Relaxed structures: GeSiCSn

In GeSiCSn, every Ge atom was replaced by Zr, Ta or Pb. Each began in the structure of GeSiCSn, and the atoms and the lattice relaxed within its symmetry.

ZrSiCSn (Pmm2), unstable to distortion according to a learned potential, relaxed in PBE (VASP):
{"group": "Pmm2", "cell": {"a": 3.07, "b": 3.262, "c": 7.483}, "sites": [["C", "1b", 0, 0.5, 0.2774], ["Si", "1d", 0.5, 0.5, 0.4172], ["Sn", "1a", 0, 0, 0.078], ["Zr", "1c", 0.5, 0, 0.7275]]}
